Relaxed structures: Ag2Cu4Al

Films of Ag2Cu4Al with (11-20) faces were cut to different thicknesses. Each has the bulk's composition, and bare surfaces. The in-plane lattice was held at the bulk's, and all atoms relaxed.

The (11-20) surface of Ag2Cu4Al (R3m), 4.1 Å film, relaxed in r2SCAN:
21
Lattice="14.9715 0.0139 0 -0.5052 4.7156 0 0 0 15.7306" pbc="T T F"
Ag 2.003 1.054 6.446
Ag 8.409 1.738 6.377
Al 5.988 2.998 6.386
Cu 10.798 0.311 6.7
Cu 14.566 2.415 6.695
Cu 12.431 3.724 6.707
Cu 3.914 4.315 6.657
Cu 14.859 0.084 7.865
Al 6.326 0.684 7.865
Cu 12.684 1.365 7.865
Cu 4.146 1.958 7.865
Cu 10.514 2.646 7.865
Ag 1.736 3.413 7.865
Ag 8.122 4.068 7.865
Cu 10.798 0.311 9.03
Cu 14.566 2.415 9.036
Cu 12.431 3.724 9.023
Cu 3.914 4.315 9.074
Ag 2.003 1.054 9.284
Al 5.988 2.998 9.344
Ag 8.409 1.738 9.354

The (11-20) surface of Ag2Cu4Al (R3m), 4.1 Å film, relaxed in PBEsol:
21
Lattice="14.8688 0.0113 0 -0.5025 4.6907 0 0 0 15.7306" pbc="T T F"
Ag 8.344 1.714 6.398
Al 5.952 2.99 6.365
Ag 1.995 1.048 6.465
Cu 10.711 0.303 6.7
Cu 14.479 2.394 6.696
Cu 12.345 3.696 6.709
Cu 3.881 4.311 6.658
Cu 14.768 0.074 7.865
Al 6.288 0.688 7.865
Cu 12.596 1.35 7.865
Cu 4.117 1.971 7.865
Cu 10.431 2.627 7.865
Ag 1.73 3.393 7.865
Ag 8.057 4.032 7.865
Cu 10.711 0.303 9.03
Cu 14.479 2.394 9.035
Cu 12.345 3.696 9.022
Cu 3.881 4.311 9.072
Ag 1.995 1.048 9.266
Ag 8.344 1.714 9.333
Al 5.952 2.99 9.366

The (11-20) surface of Ag2Cu4Al (R3m), 5.5 Å film, relaxed in r2SCAN:
28
Lattice="14.9715 0.0139 0 -0.5052 4.7156 0 0 0 17.0958" pbc="T T F"
Ag 8.456 1.752 6.345
Ag 1.976 1.032 6.418
Al 5.989 3.03 6.478
Cu 10.82 0.309 6.814
Cu 14.564 2.429 6.819
Cu 12.425 3.707 6.824
Cu 3.895 4.296 6.797
Al 6.315 0.709 7.729
Ag 8.126 4.08 7.739
Cu 14.848 0.086 7.814
Cu 4.135 1.939 7.777
Cu 10.504 2.637 7.837
Ag 1.743 3.393 7.809
Cu 12.693 1.364 7.856
Cu 12.441 3.721 9.24
Cu 10.757 0.28 9.259
Ag 1.996 1.035 9.287
Cu 14.596 2.443 9.282
Cu 3.882 4.297 9.319
Ag 8.379 1.722 9.357
Al 6.063 3.067 9.366
Cu 14.816 0.071 10.277
Cu 12.677 1.349 10.272
Cu 4.147 1.938 10.299
Cu 10.568 2.667 10.282
Al 6.241 0.673 10.618
Ag 1.723 3.39 10.678
Ag 8.203 4.11 10.751

The (11-20) surface of Ag2Cu4Al (R3m), 5.5 Å film, relaxed in PBEsol:
28
Lattice="14.8688 0.0113 0 -0.5025 4.6907 0 0 0 17.0958" pbc="T T F"
Ag 1.971 1.028 6.445
Ag 8.388 1.727 6.37
Al 5.951 3.015 6.441
Cu 10.733 0.304 6.813
Cu 14.476 2.406 6.82
Cu 12.34 3.683 6.828
Cu 3.862 4.293 6.792
Al 6.277 0.709 7.744
Ag 8.06 4.044 7.748
Cu 14.759 0.076 7.821
Cu 4.105 1.948 7.775
Cu 10.421 2.621 7.842
Ag 1.737 3.376 7.818
Cu 12.605 1.349 7.86
Cu 12.354 3.695 9.236
Cu 10.673 0.276 9.254
Ag 1.988 1.031 9.278
Ag 8.312 1.698 9.347
Cu 14.508 2.422 9.275
Cu 3.854 4.294 9.321
Al 6.026 3.054 9.352
Cu 14.727 0.061 10.276
Cu 12.591 1.338 10.268
Cu 4.114 1.947 10.304
Cu 10.481 2.649 10.283
Al 6.202 0.67 10.655
Ag 1.719 3.373 10.651
Ag 8.137 4.073 10.726

The (11-20) surface of Ag2Cu4Al (R3m), 6.8 Å film, relaxed in r2SCAN:
35
Lattice="14.9715 0.0139 0 -0.5052 4.7156 0 0 0 18.4611" pbc="T T F"
Ag 8.477 1.731 6.312
Ag 1.958 1.036 6.402
Al 5.968 3.018 6.363
Cu 3.886 4.305 6.74
Cu 10.838 0.333 6.826
Cu 14.537 2.391 6.822
Cu 12.442 3.731 6.859
Al 6.316 0.697 7.712
Ag 8.125 4.048 7.699
Cu 4.133 1.971 7.808
Ag 1.729 3.398 7.773
Cu 14.861 0.083 7.922
Cu 10.525 2.656 7.918
Cu 12.687 1.363 7.964
Cu 10.757 0.272 9.231
Ag 2.041 1.051 9.231
Ag 8.402 1.698 9.231
Cu 14.597 2.435 9.231
Al 6 3.03 9.231
Cu 12.441 3.727 9.231
Cu 3.893 4.349 9.231
Cu 14.861 0.083 10.539
Cu 12.687 1.363 10.497
Cu 10.525 2.656 10.543
Al 6.316 0.697 10.75
Cu 4.133 1.971 10.653
Ag 1.729 3.398 10.688
Ag 8.125 4.048 10.762
Cu 10.838 0.333 11.635
Cu 14.537 2.391 11.639
Cu 12.442 3.731 11.602
Cu 3.886 4.305 11.721
Ag 1.958 1.036 12.059
Ag 8.477 1.731 12.149
Al 5.968 3.018 12.098

The (11-20) surface of Ag2Cu4Al (R3m), 6.8 Å film, relaxed in PBEsol:
35
Lattice="14.8688 0.0113 0 -0.5025 4.6907 0 0 0 18.4611" pbc="T T F"
Ag 8.413 1.714 6.343
Al 5.933 3.005 6.336
Ag 1.952 1.03 6.437
Cu 3.85 4.293 6.739
Cu 10.752 0.328 6.832
Cu 14.449 2.371 6.829
Cu 12.356 3.705 6.866
Al 6.279 0.698 7.698
Ag 8.06 4.02 7.718
Cu 4.104 1.971 7.809
Ag 1.722 3.38 7.793
Cu 14.769 0.073 7.93
Cu 10.441 2.64 7.925
Cu 12.6 1.351 7.971
Cu 10.674 0.272 9.231
Ag 2.032 1.045 9.231
Ag 8.331 1.682 9.231
Cu 14.507 2.414 9.231
Al 5.963 3.015 9.231
Cu 12.354 3.702 9.231
Cu 3.866 4.333 9.231
Cu 14.769 0.073 10.531
Cu 12.6 1.351 10.491
Cu 10.441 2.64 10.536
Cu 4.104 1.971 10.652
Ag 1.722 3.38 10.668
Ag 8.06 4.02 10.743
Al 6.279 0.698 10.763
Cu 10.752 0.328 11.63
Cu 14.449 2.371 11.632
Cu 12.356 3.705 11.595
Cu 3.85 4.293 11.722
Ag 1.952 1.03 12.024
Ag 8.413 1.714 12.119
Al 5.933 3.005 12.125
